Relaxed structures: CaHCl

In CaHCl, one Cl atom in 16 was replaced by O, Se or Br. All runs used one cell of 48 atoms, in which the atoms and the lattice relaxed.

CaHCl (P4/nmm), relaxed in HSE06:
{"group": "P4/nmm", "origin": 2, "cell": {"a": 3.799, "c": 7.056}, "sites": [["Ca", "2c", 0.25, 0.25, 0.1875], ["Cl", "2c", 0.25, 0.25, 0.6575], ["H", "2a", 0.25, 0.75, 0]]}

CaHCl (P4/nmm), relaxed in r2SCAN+D3(BJ)-ATM:
{"group": "P4/nmm", "origin": 2, "cell": {"a": 3.794, "c": 6.83}, "sites": [["Ca", "2c", 0.25, 0.25, 0.1926], ["Cl", "2c", 0.25, 0.25, 0.6519], ["H", "2a", 0.25, 0.75, 0]]}

O substituting for Cl in CaHCl (P4/nmm), 1 in 16, spin-polarized, relaxed in HSE06:
{"group": "I4mm", "cell": {"a": 10.672, "c": 14.146}, "sites": [["Ca", "2a", 0, 0, 0.2082], ["Ca", "2a", 0, 0, 0.724], ["Ca", "4b", 0, 0.5, 0.2164], ["Ca", "8c", 0.2493, 0.2493, 0.2178], ["Ca", "8d", 0, 0.2385, 0.5291], ["Ca", "8d", 0, 0.2532, 0.0283], ["Cl", "2a", 0, 0, 0.9521], ["Cl", "4b", 0, 0.5, 0.4529], ["Cl", "8c", 0.2477, 0.2477, 0.4529], ["Cl", "8d", 0, 0.2421, 0.2976], ["Cl", "8d", 0, 0.2516, 0.7973], ["H", "8c", 0.1243, 0.1243, 0.6283], ["H", "8c", 0.1262, 0.1262, 0.1209], ["H", "16e", 0.1248, 0.3737, 0.6244], ["O", "2a", 0, 0, 0.4929]]}

O substituting for Cl in CaHCl (P4/nmm), 1 in 16, spin-polarized, relaxed in PBEsol:
{"group": "I4mm", "cell": {"a": 10.58, "c": 13.592}, "sites": [["Ca", "2a", 0, 0, 0.2104], ["Ca", "2a", 0, 0, 0.7233], ["Ca", "4b", 0, 0.5, 0.2187], ["Ca", "8c", 0.2486, 0.2486, 0.2217], ["Ca", "8d", 0, 0.2338, 0.525], ["Ca", "8d", 0, 0.2535, 0.0256], ["Cl", "2a", 0, 0, 0.9507], ["Cl", "4b", 0, 0.5, 0.4493], ["Cl", "8c", 0.2486, 0.2486, 0.4499], ["Cl", "8d", 0, 0.2414, 0.3004], ["Cl", "8d", 0, 0.2502, 0.7984], ["H", "8c", 0.1265, 0.1265, 0.1212], ["H", "8c", 0.1266, 0.1266, 0.6294], ["H", "16e", 0.125, 0.3728, 0.6242], ["O", "2a", 0, 0, 0.4997]]}

O substituting for Cl in CaHCl (P4/nmm), 1 in 16, spin-polarized, relaxed in r2SCAN:
{"group": "I4mm", "cell": {"a": 10.685, "c": 13.866}, "sites": [["Ca", "2a", 0, 0, 0.2096], ["Ca", "2a", 0, 0, 0.7246], ["Ca", "4b", 0, 0.5, 0.2184], ["Ca", "8c", 0.2493, 0.2493, 0.2198], ["Ca", "8d", 0, 0.2376, 0.5262], ["Ca", "8d", 0, 0.2531, 0.0269], ["Cl", "2a", 0, 0, 0.951], ["Cl", "4b", 0, 0.5, 0.4504], ["Cl", "8c", 0.2486, 0.2486, 0.451], ["Cl", "8d", 0, 0.241, 0.3005], ["Cl", "8d", 0, 0.251, 0.7987], ["H", "8c", 0.1244, 0.1244, 0.6277], ["H", "8c", 0.1262, 0.1262, 0.1214], ["H", "16e", 0.1249, 0.3738, 0.6246], ["O", "2a", 0, 0, 0.4915]]}

O substituting for Cl in CaHCl (P4/nmm), 1 in 16, spin-polarized, relaxed in r2SCAN+D3(BJ)-ATM:
{"group": "I4mm", "cell": {"a": 10.651, "c": 13.708}, "sites": [["Ca", "2a", 0, 0, 0.2102], ["Ca", "2a", 0, 0, 0.7247], ["Ca", "4b", 0, 0.5, 0.2193], ["Ca", "8c", 0.2493, 0.2493, 0.2204], ["Ca", "8d", 0, 0.2375, 0.5256], ["Ca", "8d", 0, 0.2531, 0.0264], ["Cl", "2a", 0, 0, 0.9508], ["Cl", "4b", 0, 0.5, 0.4495], ["Cl", "8c", 0.2489, 0.2489, 0.4504], ["Cl", "8d", 0, 0.2408, 0.3012], ["Cl", "8d", 0, 0.2507, 0.7992], ["H", "8c", 0.1245, 0.1245, 0.6275], ["H", "8c", 0.1263, 0.1263, 0.1216], ["H", "16e", 0.1248, 0.3738, 0.6246], ["O", "2a", 0, 0, 0.4904]]}

Se substituting for Cl in CaHCl (P4/nmm), 1 in 16, spin-polarized, relaxed in HSE06:
{"group": "I4mm", "cell": {"a": 10.78, "c": 14.18}, "sites": [["Ca", "2a", 0, 0, 0.2124], ["Ca", "2a", 0, 0, 0.7182], ["Ca", "4b", 0, 0.5, 0.2195], ["Ca", "8c", 0.2492, 0.2492, 0.2187], ["Ca", "8d", 0, 0.2495, 0.0308], ["Ca", "8d", 0, 0.2549, 0.5322], ["Cl", "2a", 0, 0, 0.9538], ["Cl", "4b", 0, 0.5, 0.4523], ["Cl", "8c", 0.2475, 0.2475, 0.9541], ["Cl", "8d", 0, 0.2471, 0.2958], ["Cl", "8d", 0, 0.25, 0.7945], ["H", "8c", 0.1251, 0.1251, 0.1239], ["H", "8c", 0.1256, 0.1256, 0.625], ["H", "16e", 0.1233, 0.3742, 0.1257], ["Se", "2a", 0, 0, 0.4663]]}

Se substituting for Cl in CaHCl (P4/nmm), 1 in 16, spin-polarized, relaxed in PBEsol:
{"group": "I4mm", "cell": {"a": 10.721, "c": 13.498}, "sites": [["Ca", "2a", 0, 0, 0.2178], ["Ca", "2a", 0, 0, 0.7203], ["Ca", "4b", 0, 0.5, 0.222], ["Ca", "8c", 0.2488, 0.2488, 0.2226], ["Ca", "8d", 0, 0.2493, 0.0275], ["Ca", "8d", 0, 0.2543, 0.5282], ["Cl", "2a", 0, 0, 0.9504], ["Cl", "4b", 0, 0.5, 0.449], ["Cl", "8c", 0.2479, 0.2479, 0.9508], ["Cl", "8d", 0, 0.2476, 0.2992], ["Cl", "8d", 0, 0.2494, 0.7969], ["H", "8c", 0.1249, 0.1249, 0.1242], ["H", "8c", 0.1267, 0.1267, 0.6251], ["H", "16e", 0.1234, 0.3737, 0.1255], ["Se", "2a", 0, 0, 0.4674]]}

Se substituting for Cl in CaHCl (P4/nmm), 1 in 16, spin-polarized, relaxed in r2SCAN:
{"group": "I4mm", "cell": {"a": 10.804, "c": 13.861}, "sites": [["Ca", "2a", 0, 0, 0.2146], ["Ca", "2a", 0, 0, 0.72], ["Ca", "4b", 0, 0.5, 0.2211], ["Ca", "8c", 0.249, 0.249, 0.2211], ["Ca", "8d", 0, 0.2495, 0.0286], ["Ca", "8d", 0, 0.2545, 0.5298], ["Cl", "2a", 0, 0, 0.9512], ["Cl", "4b", 0, 0.5, 0.45], ["Cl", "8c", 0.2478, 0.2478, 0.9516], ["Cl", "8d", 0, 0.2473, 0.2981], ["Cl", "8d", 0, 0.2499, 0.7968], ["H", "8c", 0.125, 0.125, 0.1239], ["H", "8c", 0.1262, 0.1262, 0.6255], ["H", "16e", 0.1234, 0.374, 0.1255], ["Se", "2a", 0, 0, 0.4663]]}

Se substituting for Cl in CaHCl (P4/nmm), 1 in 16, spin-polarized, relaxed in r2SCAN+D3(BJ)-ATM:
{"group": "I4mm", "cell": {"a": 10.771, "c": 13.688}, "sites": [["Ca", "2a", 0, 0, 0.2153], ["Ca", "2a", 0, 0, 0.7208], ["Ca", "4b", 0, 0.5, 0.2217], ["Ca", "8c", 0.249, 0.249, 0.2217], ["Ca", "8d", 0, 0.2496, 0.0279], ["Ca", "8d", 0, 0.2545, 0.5292], ["Cl", "2a", 0, 0, 0.9504], ["Cl", "4b", 0, 0.5, 0.4492], ["Cl", "8c", 0.248, 0.248, 0.9508], ["Cl", "8d", 0, 0.2473, 0.2988], ["Cl", "8d", 0, 0.2499, 0.7975], ["H", "8c", 0.125, 0.125, 0.1238], ["H", "8c", 0.1262, 0.1262, 0.6256], ["H", "16e", 0.1234, 0.374, 0.1255], ["Se", "2a", 0, 0, 0.4658]]}

Br substituting for Cl in CaHCl (P4/nmm), 1 in 16, relaxed in HSE06:
{"group": "I4mm", "cell": {"a": 10.717, "c": 14.438}, "sites": [["Br", "2a", 0, 0, 0.4475], ["Ca", "2a", 0, 0, 0.217], ["Ca", "2a", 0, 0, 0.717], ["Ca", "4b", 0, 0.5, 0.2176], ["Ca", "8c", 0.2499, 0.2499, 0.2173], ["Ca", "8d", 0, 0.2495, 0.0333], ["Ca", "8d", 0, 0.2529, 0.5348], ["Cl", "2a", 0, 0, 0.9558], ["Cl", "4b", 0, 0.5, 0.4559], ["Cl", "8c", 0.2495, 0.2495, 0.956], ["Cl", "8d", 0, 0.2498, 0.794], ["Cl", "8d", 0, 0.2522, 0.2928], ["H", "8c", 0.1249, 0.1249, 0.1252], ["H", "8c", 0.1251, 0.1251, 0.625], ["H", "16e", 0.1245, 0.3747, 0.1253]]}

Br substituting for Cl in CaHCl (P4/nmm), 1 in 16, relaxed in PBEsol:
{"group": "I4mm", "cell": {"a": 10.687, "c": 13.606}, "sites": [["Br", "2a", 0, 0, 0.4468], ["Ca", "2a", 0, 0, 0.2185], ["Ca", "2a", 0, 0, 0.7212], ["Ca", "4b", 0, 0.5, 0.2221], ["Ca", "8c", 0.2497, 0.2497, 0.2219], ["Ca", "8d", 0, 0.2499, 0.0283], ["Ca", "8d", 0, 0.2531, 0.5307], ["Cl", "2a", 0, 0, 0.9514], ["Cl", "4b", 0, 0.5, 0.4514], ["Cl", "8c", 0.25, 0.25, 0.9515], ["Cl", "8d", 0, 0.25, 0.7987], ["Cl", "8d", 0, 0.2516, 0.2971], ["H", "8c", 0.1253, 0.1253, 0.1243], ["H", "8c", 0.1255, 0.1255, 0.6256], ["H", "16e", 0.1243, 0.3746, 0.1253]]}

Br substituting for Cl in CaHCl (P4/nmm), 1 in 16, relaxed in r2SCAN:
{"group": "I4mm", "cell": {"a": 10.767, "c": 13.978}, "sites": [["Br", "2a", 0, 0, 0.4467], ["Ca", "2a", 0, 0, 0.2181], ["Ca", "2a", 0, 0, 0.7202], ["Ca", "4b", 0, 0.5, 0.2206], ["Ca", "8c", 0.2498, 0.2498, 0.2205], ["Ca", "8d", 0, 0.2498, 0.0298], ["Ca", "8d", 0, 0.253, 0.5322], ["Cl", "2a", 0, 0, 0.9522], ["Cl", "4b", 0, 0.5, 0.4524], ["Cl", "8c", 0.2499, 0.2499, 0.9524], ["Cl", "8d", 0, 0.25, 0.7977], ["Cl", "8d", 0, 0.252, 0.296], ["H", "8c", 0.1251, 0.1251, 0.1246], ["H", "8c", 0.1254, 0.1254, 0.6256], ["H", "16e", 0.1245, 0.3748, 0.1252]]}

Br substituting for Cl in CaHCl (P4/nmm), 1 in 16, relaxed in r2SCAN+D3(BJ)-ATM:
{"group": "I4mm", "cell": {"a": 10.742, "c": 13.772}, "sites": [["Br", "2a", 0, 0, 0.4468], ["Ca", "2a", 0, 0, 0.2182], ["Ca", "2a", 0, 0, 0.7209], ["Ca", "4b", 0, 0.5, 0.2214], ["Ca", "8c", 0.2498, 0.2498, 0.2213], ["Ca", "8d", 0, 0.2499, 0.0289], ["Ca", "8d", 0, 0.2531, 0.5314], ["Cl", "2a", 0, 0, 0.9513], ["Cl", "4b", 0, 0.5, 0.4514], ["Cl", "8c", 0.25, 0.25, 0.9515], ["Cl", "8d", 0, 0.25, 0.7987], ["Cl", "8d", 0, 0.2519, 0.297], ["H", "8c", 0.1252, 0.1252, 0.1244], ["H", "8c", 0.1255, 0.1255, 0.6257], ["H", "16e", 0.1244, 0.3747, 0.1252]]}
